Relaxed structures: La2NiGa10

One point defect at a time was put into La2NiGa10: Ga vacancy (site 1 of 4); Ga vacancy (site 3 of 4). The perfect cell has 26 atoms. Its lattice was held, and the atoms relaxed.

A neutral Ga vacancy (site 1 of 4) in La2NiGa10 (I4/mmm), 26-atom cell, relaxed in r2SCAN:
{"group": "C222", "cell": {"a": 6.143, "b": 26.084, "c": 6.143}, "sites": [["Ga", "2a", 0, 0, 0], ["Ga", "2c", 0, 0.5, 0.5], ["Ga", "2d", 0, 0, 0.5], ["Ga", "4g", 0, 0.2012, 0], ["Ga", "4g", 0, 0.2988, 0], ["Ga", "4h", 0, 0.2015, 0.5], ["Ga", "4h", 0, 0.2991, 0.5], ["Ga", "8l", 0.2353, 0.4503, 0.2353], ["Ga", "8l", 0.2499, 0.3553, 0.2494], ["La", "8l", 0.2463, 0.1053, 0.7462], ["Ni", "4k", 0.25, 0.25, 0.7489]]}

A neutral Ga vacancy (site 1 of 4) in La2NiGa10 (I4/mmm), 26-atom cell, relaxed in PBEsol:
{"group": "C222", "cell": {"a": 6.091, "b": 25.947, "c": 6.091}, "sites": [["Ga", "2a", 0, 0, 0], ["Ga", "2b", 0, 0.5, 0], ["Ga", "2c", 0, 0.5, 0.5], ["Ga", "4g", 0, 0.2006, 0], ["Ga", "4g", 0, 0.2989, 0], ["Ga", "4h", 0, 0.2008, 0.5], ["Ga", "4h", 0, 0.299, 0.5], ["Ga", "8l", 0.2278, 0.049, 0.2723], ["Ga", "8l", 0.2497, 0.1439, 0.2508], ["La", "8l", 0.2454, 0.3951, 0.7546], ["Ni", "4k", 0.25, 0.25, 0.7512]]}

A neutral Ga vacancy (site 3 of 4) in La2NiGa10 (I4/mmm), 26-atom cell, relaxed in r2SCAN:
25
Lattice="-4.344 4.344 0 -4.344 -4.344 0 -2.172 -2.172 13.0422" pbc="T T T"
Ga -4.394 -2.17 1.211
Ga -6.514 -0.05 1.211
Ga -2.174 0.05 1.211
Ga -4.294 2.17 1.211
Ga -2.172 -2.172 2.634
Ga -6.516 -2.172 2.726
La -4.344 -4.344 3.77
La -4.344 0 3.778
Ga -2.172 -2.172 5.112
Ga -6.516 -2.172 5.173
Ga -6.443 -4.36 6.563
Ga -4.328 -2.245 6.563
Ga -8.704 -2.099 6.563
Ga -6.589 0.016 6.563
Ga -4.344 0 7.902
Ga -4.344 -4.344 8.248
La -6.516 -2.172 9.295
La -2.172 -2.172 9.298
Ga -4.344 0 10.411
Ga -6.354 -4.344 11.701
Ga -4.344 -2.334 11.701
Ga -8.688 -2.01 11.701
Ga -6.678 0 11.701
Ni -6.516 -2.172 12.995
Ni -2.172 -2.172 12.998

A neutral Ga vacancy (site 3 of 4) in La2NiGa10 (I4/mmm), 26-atom cell, relaxed in PBEsol:
25
Lattice="-4.3072 4.3072 0 -4.3072 -4.3072 0 -2.1536 -2.1536 12.9734" pbc="T T T"
Ga -4.353 -2.151 1.192
Ga -6.458 -0.046 1.192
Ga -2.157 0.046 1.192
Ga -4.261 2.151 1.192
Ga -2.154 -2.154 2.628
Ga -6.461 -2.154 2.715
La -4.307 -4.307 3.756
La -4.307 0 3.772
Ga -2.154 -2.154 5.093
Ga -6.461 -2.154 5.152
Ga -6.355 -4.321 6.559
Ga -4.293 -2.26 6.559
Ga -8.628 -2.048 6.559
Ga -6.567 0.014 6.559
Ga -4.307 0 7.853
Ga -4.307 -4.307 8.38
La -6.461 -2.154 9.222
La -2.154 -2.154 9.224
Ga -4.307 0 10.342
Ga -6.289 -4.307 11.596
Ga -4.308 -2.326 11.596
Ga -8.614 -1.982 11.596
Ga -6.633 -0.001 11.596
Ni -6.461 -2.154 12.901
Ni -2.154 -2.154 12.905
